Relaxed structures: Ti2Co12P7

In Ti2Co12P7, every Ti atom was replaced by Hf or Ta. Each began in the structure of Ti2Co12P7, and the atoms and the lattice relaxed within its symmetry.

Ti2Co12P7 (P-6), spin-polarized, relaxed in PBEsol (VASP):
{"group": "P-6", "cell": {"a": 8.751, "c": 3.444}, "sites": [["Co", "3j", 0.0526, 0.7736, 0], ["Co", "3j", 0.5334, 0.1015, 0], ["Co", "3k", 0.1062, 0.3972, 0.5], ["Co", "3k", 0.3884, 0.215, 0.5], ["P", "1f", "2/3", "1/3", 0.5], ["P", "3j", 0.2558, 0.0438, 0], ["P", "3k", 0.0799, 0.6248, 0.5], ["Ti", "1b", 0, 0, 0.5], ["Ti", "1c", "1/3", "2/3", 0]]}
